Relaxed structures: CdZn3Se2Te2

One point defect at a time was put into CdZn3Se2Te2: Zn vacancy (next to 4 Se); Zn vacancy (next to 4 Te); Cd vacancy. The perfect cell has 32 atoms. Its lattice was held, and the atoms relaxed.

CdZn3Se2Te2 (Pmm2), relaxed in r2SCAN:
{"group": "Pmm2", "cell": {"a": 4.233, "b": 4.256, "c": 12.012}, "sites": [["Cd", "1a", 0, 0, 0.7302], ["Se", "1b", 0, 0.5, 0.5984], ["Se", "1c", 0.5, 0, 0.3801], ["Te", "1b", 0, 0.5, 0.1404], ["Te", "1c", 0.5, 0, 0.8823], ["Zn", "1a", 0, 0, 0.269], ["Zn", "1d", 0.5, 0.5, 0.0104], ["Zn", "1d", 0.5, 0.5, 0.4892]]}

A neutral Zn vacancy (next to 4 Se) in CdZn3Se2Te2 (Pmm2), 32-atom cell, relaxed in r2SCAN:
{"group": "Fmm2", "cell": {"a": 8.512, "b": 16.932, "c": 24.024}, "sites": [["Cd", "16e", 0.2407, 0.1265, 0.764], ["Se", "8b", 0.25, 0.25, 0.435], ["Se", "8c", 0, 0.123, 0.3251], ["Se", "8c", 0, 0.125, 0.8295], ["Se", "8d", 0.2498, 0, 0.9334], ["Te", "8b", 0.25, 0.25, 0.1832], ["Te", "8c", 0, 0.1243, 0.0539], ["Te", "8c", 0, 0.1251, 0.5546], ["Te", "8d", 0.2497, 0, 0.6847], ["Zn", "4a", 0, 0, 0.1199], ["Zn", "4a", 0, 0, 0.3848], ["Zn", "4a", 0, 0, 0.6198], ["Zn", "8c", 0, 0.2492, 0.1189], ["Zn", "8c", 0, 0.2493, 0.3776], ["Zn", "16e", 0.2492, 0.1219, 0.4869]]}

A neutral Zn vacancy (next to 4 Se) in CdZn3Se2Te2 (Pmm2), 32-atom cell, relaxed in PBEsol:
{"group": "Fmm2", "cell": {"a": 8.45, "b": 16.811, "c": 23.829}, "sites": [["Cd", "16e", 0.2394, 0.1265, 0.7359], ["Se", "8b", 0.25, 0.25, 0.0651], ["Se", "8c", 0, 0.1224, 0.6693], ["Se", "8c", 0, 0.1231, 0.1753], ["Se", "8d", 0.246, 0, 0.568], ["Te", "8b", 0.25, 0.25, 0.3164], ["Te", "8c", 0, 0.1243, 0.4461], ["Te", "8c", 0, 0.1249, 0.9456], ["Te", "8d", 0.2497, 0, 0.8149], ["Zn", "4a", 0, 0, 0.1149], ["Zn", "4a", 0, 0, 0.3799], ["Zn", "4a", 0, 0, 0.88], ["Zn", "8c", 0, 0.2493, 0.381], ["Zn", "8c", 0, 0.2498, 0.1228], ["Zn", "16e", 0.249, 0.1215, 0.0133]]}

A neutral Zn vacancy (next to 4 Te) in CdZn3Se2Te2 (Pmm2), 32-atom cell, relaxed in r2SCAN:
{"group": "Fmm2", "cell": {"a": 8.512, "b": 16.932, "c": 24.024}, "sites": [["Cd", "16e", 0.2471, 0.1194, 0.2588], ["Se", "8b", 0.25, 0.25, 0.4354], ["Se", "8c", 0, 0.1245, 0.8246], ["Se", "8c", 0, 0.125, 0.3262], ["Se", "8d", 0.2491, 0, 0.9357], ["Te", "8b", 0.25, 0.25, 0.184], ["Te", "8c", 0, 0.1157, 0.5584], ["Te", "8c", 0, 0.1258, 0.0553], ["Te", "8d", 0.2318, 0, 0.6782], ["Zn", "4a", 0, 0, 0.1223], ["Zn", "4a", 0, 0, 0.3815], ["Zn", "4a", 0, 0, 0.8802], ["Zn", "8c", 0, 0.2455, 0.6187], ["Zn", "8c", 0, 0.2487, 0.8804], ["Zn", "16e", 0.2428, 0.1254, 0.4917]]}

A neutral Zn vacancy (next to 4 Te) in CdZn3Se2Te2 (Pmm2), 32-atom cell, relaxed in PBEsol:
{"group": "Fmm2", "cell": {"a": 8.45, "b": 16.811, "c": 23.829}, "sites": [["Cd", "16e", 0.2477, 0.1183, 0.242], ["Se", "8b", 0.25, 0.25, 0.0641], ["Se", "8c", 0, 0.1244, 0.6758], ["Se", "8c", 0, 0.1247, 0.1747], ["Se", "8d", 0.2494, 0, 0.564], ["Te", "8b", 0.25, 0.25, 0.3159], ["Te", "8c", 0, 0.113, 0.9396], ["Te", "8c", 0, 0.1257, 0.4442], ["Te", "8d", 0.2261, 0, 0.8237], ["Zn", "4a", 0, 0, 0.1188], ["Zn", "4a", 0, 0, 0.3767], ["Zn", "4a", 0, 0, 0.6198], ["Zn", "8c", 0, 0.2452, 0.8813], ["Zn", "8c", 0, 0.2488, 0.6199], ["Zn", "16e", 0.2418, 0.1252, 0.0076]]}

A neutral Cd vacancy in CdZn3Se2Te2 (Pmm2), 32-atom cell, relaxed in r2SCAN:
{"group": "Fmm2", "cell": {"a": 8.512, "b": 16.932, "c": 24.024}, "sites": [["Cd", "4a", 0, 0, 0.6436], ["Cd", "8c", 0, 0.2414, 0.1368], ["Se", "8b", 0.25, 0.25, 0.2007], ["Se", "8c", 0, 0.1263, 0.811], ["Se", "8c", 0, 0.127, 0.3078], ["Se", "8d", 0.2327, 0, 0.1961], ["Te", "8b", 0.25, 0.25, 0.4338], ["Te", "8c", 0, 0.0888, 0.0607], ["Te", "8c", 0, 0.1298, 0.5613], ["Te", "8d", 0.2431, 0, 0.4268], ["Zn", "4a", 0, 0, 0.3592], ["Zn", "4a", 0, 0, 0.8648], ["Zn", "8c", 0, 0.2479, 0.3667], ["Zn", "16e", 0.2455, 0.1182, 0.753], ["Zn", "16e", 0.2496, 0.1203, 0.9955]]}

A neutral Cd vacancy in CdZn3Se2Te2 (Pmm2), 32-atom cell, relaxed in PBEsol:
{"group": "Fmm2", "cell": {"a": 8.45, "b": 16.811, "c": 23.829}, "sites": [["Cd", "4a", 0, 0, 0.357], ["Cd", "8c", 0, 0.2383, 0.8654], ["Se", "8b", 0.25, 0.25, 0.3], ["Se", "8c", 0, 0.1256, 0.1895], ["Se", "8c", 0, 0.1263, 0.6921], ["Se", "8d", 0.2298, 0, 0.8053], ["Te", "8b", 0.25, 0.25, 0.0669], ["Te", "8c", 0, 0.0977, 0.9374], ["Te", "8c", 0, 0.1287, 0.4387], ["Te", "8d", 0.2447, 0, 0.5713], ["Zn", "4a", 0, 0, 0.1346], ["Zn", "4a", 0, 0, 0.6391], ["Zn", "8c", 0, 0.2483, 0.634], ["Zn", "16e", 0.246, 0.119, 0.2479], ["Zn", "16e", 0.2463, 0.1222, 0.0028]]}
